ZnBiAlS4 (I-4)

ZnBiAlS4 was modelled from ZnGaAlS4 (I-4) by replacing Ga by Bi.

Structure relaxed by LDA in the program GPAW. Also run on that structure: the hybrid HSE06@PBE (GPAW) and MS2 (GPAW). Relaxed separately: the machine-learned potential PET-MAD-S 1.6+D3(BJ).

Computing times, on virtual CPUs of a shared server
Method | k-points | One run
LDA (GPAW) | 7×7×7 | 3.6 min on 2 CPUs
MS2 (GPAW) | 7×7×7 | 7.3 min on 8 CPUs
HSE06@PBE (GPAW) | 4×4×4 | 2.7 min on 4 CPUs
PET-MAD-S 1.6+D3(BJ) | n/a | under 1 s on 1 CPU
One run is the wall time to compute the 7-atom cell from scratch, at fixed geometry with those k-points, plus any analysis of its bands, orbitals and charges, which differs between methods.

A machine-learned potential finds that this structure, once disturbed, distorts and gains at least 16 meV per atom. The HSE06@PBE k-mesh misses a band edge, which was reached by a step of 0.16 eV along the LDA bands. Spin-orbit coupling is left out of the properties listed below, though the crystal holds Bi. The formation energy's elemental references include the S8 molecule. In LDA, the valence edge lies off the points of symmetry and was only roughly located, which at times puts the hole mass 10% or more off.

The crystal is tetragonal, I-4 (No. 82), with a = 5.240 Å, c = 11.698 Å. Its sites are Al 2b (0, 0, 1/2); S 8g (0.207, 0.283, 0.3876); Zn 2a (0, 0, 0); Bi 2d (1/2, 0, 1/4). Al has 4 S at 2.26 Å; Zn has 4 S at 2.32 Å; Bi has 4 S at 2.67 Å.

At 0 K, PET-MAD-S 1.6+D3(BJ) finds it unstable against strain.

Property | Method and value
Band gap (eV) | LDA gives 1.03, HSE06@PBE gives 1.64, MS2 gives 1.24
Formation energy (eV/atom) | LDA gives −0.700, PET-MAD-S 1.6+D3(BJ) gives −0.826
Volume per atom (Å³) | LDA gives 22.94, PET-MAD-S 1.6+D3(BJ) gives 24.06
Harmonic-mean electron mass (m_e) | LDA gives 0.948
Harmonic-mean hole mass (m_e) | LDA gives 0.82

In LDA the gap is indirect; the valence edge is mainly S p; the conduction edge is mainly Bi p and S p.